Relaxed structures: La4Au3Ge

In La4Au3Ge, a fraction x of the Au atoms was replaced by Cu. Every composition used one cell of 8 atoms with 3 of these sites, and the atoms and the lattice relaxed.

La4Au3Ge (Pmm2), relaxed in PBEsol:
{"group": "Pmm2", "cell": {"a": 4.132, "b": 4.576, "c": 11.262}, "sites": [["Au", "1a", 0, 0, 0.7172], ["Au", "1b", 0, 0.5, 0.5496], ["Au", "1c", 0.5, 0, 0.2188], ["Ge", "1d", 0.5, 0.5, 0.0526], ["La", "1a", 0, 0, 0.9974], ["La", "1b", 0, 0.5, 0.2687], ["La", "1c", 0.5, 0, 0.5001], ["La", "1d", 0.5, 0.5, 0.7796]]}

La4Au3Ge (Pmm2), relaxed in HISS:
{"group": "Pmm2", "cell": {"a": 4.182, "b": 4.616, "c": 11.666}, "sites": [["Au", "1a", 0, 0, 0.7209], ["Au", "1b", 0, 0.5, 0.5508], ["Au", "1c", 0.5, 0, 0.2145], ["Ge", "1d", 0.5, 0.5, 0.0551], ["La", "1a", 0, 0, 0.001], ["La", "1b", 0, 0.5, 0.2667], ["La", "1c", 0.5, 0, 0.4987], ["La", "1d", 0.5, 0.5, 0.7762]]}

La4CuAu2Ge (Pmm2), relaxed in r2SCAN:
{"group": "Pmm2", "cell": {"a": 4.204, "b": 4.591, "c": 11.253}, "sites": [["Au", "1b", 0, 0.5, 0.5608], ["Au", "1c", 0.5, 0, 0.2207], ["Cu", "1a", 0, 0, 0.7087], ["Ge", "1d", 0.5, 0.5, 0.0515], ["La", "1a", 0, 0, 0.9919], ["La", "1b", 0, 0.5, 0.2687], ["La", "1c", 0.5, 0, 0.5043], ["La", "1d", 0.5, 0.5, 0.7773]]}

La4CuAu2Ge (Pmm2), relaxed in HISS:
{"group": "Pmm2", "cell": {"a": 4.214, "b": 4.641, "c": 11.29}, "sites": [["Au", "1b", 0, 0.5, 0.5649], ["Au", "1c", 0.5, 0, 0.2164], ["Cu", "1a", 0, 0, 0.7067], ["Ge", "1d", 0.5, 0.5, 0.0534], ["La", "1a", 0, 0, 0.9951], ["La", "1b", 0, 0.5, 0.2689], ["La", "1c", 0.5, 0, 0.5017], ["La", "1d", 0.5, 0.5, 0.7766]]}

La4CuAu2Ge (Pmm2), relaxed in HSE06:
{"group": "Pmm2", "cell": {"a": 4.207, "b": 4.629, "c": 11.259}, "sites": [["Au", "1b", 0, 0.5, 0.5639], ["Au", "1c", 0.5, 0, 0.2176], ["Cu", "1a", 0, 0, 0.707], ["Ge", "1d", 0.5, 0.5, 0.0527], ["La", "1a", 0, 0, 0.9941], ["La", "1b", 0, 0.5, 0.2694], ["La", "1c", 0.5, 0, 0.502], ["La", "1d", 0.5, 0.5, 0.7769]]}

La4Cu2AuGe (Pmm2), relaxed in r2SCAN:
{"group": "Pmm2", "cell": {"a": 4.207, "b": 4.458, "c": 11.273}, "sites": [["Au", "1b", 0, 0.5, 0.5631], ["Cu", "1a", 0, 0, 0.7112], ["Cu", "1c", 0.5, 0, 0.2033], ["Ge", "1d", 0.5, 0.5, 0.0626], ["La", "1a", 0, 0, 0.9938], ["La", "1b", 0, 0.5, 0.2688], ["La", "1c", 0.5, 0, 0.4999], ["La", "1d", 0.5, 0.5, 0.7811]]}

La4Cu2AuGe (Pmm2), relaxed in HSE06:
{"group": "Pmm2", "cell": {"a": 4.213, "b": 4.509, "c": 11.302}, "sites": [["Au", "1b", 0, 0.5, 0.5648], ["Cu", "1a", 0, 0, 0.7112], ["Cu", "1c", 0.5, 0, 0.2018], ["Ge", "1d", 0.5, 0.5, 0.0614], ["La", "1a", 0, 0, 0.9956], ["La", "1b", 0, 0.5, 0.2689], ["La", "1c", 0.5, 0, 0.4994], ["La", "1d", 0.5, 0.5, 0.7807]]}

La4Cu3Ge (Pmm2), relaxed in HISS:
{"group": "Pmm2", "cell": {"a": 4.235, "b": 4.517, "c": 11.001}, "sites": [["Cu", "1a", 0, 0, 0.6982], ["Cu", "1b", 0, 0.5, 0.5753], ["Cu", "1c", 0.5, 0, 0.2001], ["Ge", "1d", 0.5, 0.5, 0.0621], ["La", "1a", 0, 0, 0.9919], ["La", "1b", 0, 0.5, 0.279], ["La", "1c", 0.5, 0, 0.4981], ["La", "1d", 0.5, 0.5, 0.7791]]}

La4Cu3Ge (Pmm2), relaxed in HSE06:
{"group": "Pmm2", "cell": {"a": 4.219, "b": 4.497, "c": 10.983}, "sites": [["Cu", "1a", 0, 0, 0.6982], ["Cu", "1b", 0, 0.5, 0.5745], ["Cu", "1c", 0.5, 0, 0.2014], ["Ge", "1d", 0.5, 0.5, 0.0623], ["La", "1a", 0, 0, 0.9913], ["La", "1b", 0, 0.5, 0.2799], ["La", "1c", 0.5, 0, 0.4975], ["La", "1d", 0.5, 0.5, 0.7788]]}
